Computed properties of CdPbHg2Zn2S6 (P1)

This crystal was built from CdHgZnS3 (C2; itself made from HgS by substitution) by replacing 50% of the Cd by Pb in an ordered pattern.

How was it computed?
VASP relaxed the cell in r2SCAN, with PBE PAW potentials (S, Zn, Cd, Hg, Pb_d), a 450 eV cutoff, Gaussian smearing of 0.02 eV. That geometry also served for the hybrid HSE06@PBE (GPAW).

Computing times, on virtual CPUs of a shared Intel Xeon server
Method | k-points | One run
r2SCAN (VASP) | 6×4×3 | not given
GLLB-SC (GPAW) | 6×4×3 | 2.2 min on 6 CPUs
HSE06@PBE (GPAW) | 3×2×2 | 2.5 min on 4 CPUs
One run is the wall time to compute the 12-atom cell from scratch, at fixed geometry with those k-points, plus any analysis of its bands, orbitals and charges, which differs between methods.

Spin-orbit coupling is left out of the properties listed below, though the crystal holds Hg and Pb. The formation energy's elemental references include the S8 molecule.

Where are the atoms?
The crystal is triclinic (P1). Its primitive cell in POSCAR format:
CdPbHg2Zn2S6
1.0
0.1316 4.2056 0.0016
-2.412 -0.0712 6.1016
10.0462 -1.7917 0.4252
S Zn Pb Cd Hg
6 2 1 1 2
Direct
0.6033 0.0041 0.9916
0.0505 0.9078 0.3558
0.6845 0.0782 0.6481
0.2396 0.4932 0.0249
0.537 0.4048 0.3572
0.1376 0.5853 0.6418
0.8895 0.2487 0.4928
0.3937 0.7389 0.4962
0.6665 0.5602 0.8256
0.8106 0.4511 0.1669
0.3327 0.9498 0.175
0.1545 0.078 0.8241

What does the calculation predict?
Band gap (eV): r2SCAN gives 1.10, HSE06@PBE gives 1.53
Formation energy (eV/atom): r2SCAN gives −0.511
Volume per atom (Å³): r2SCAN gives 21.96
Harmonic-mean electron mass (m_e): r2SCAN gives 0.470

In r2SCAN the gap is indirect; the valence edge is mainly S p. The machine-learned potential PET-OMAD-S+D3(BJ) disagrees on the volume per atom, giving 19.91 Å³. Local-orbital PBEsol in the program CP2K disagrees on the band gap, giving 0.59 eV.

What is known of its stability?
At 0 K, the machine-learned potential PET-OMAD-S+D3(BJ) finds no imaginary vibration in a supercell of 48 atoms. Its r2SCAN energy of mixing from CdHgZnS3 and PbHgZnS3 in the C2 structure is +9 meV/atom.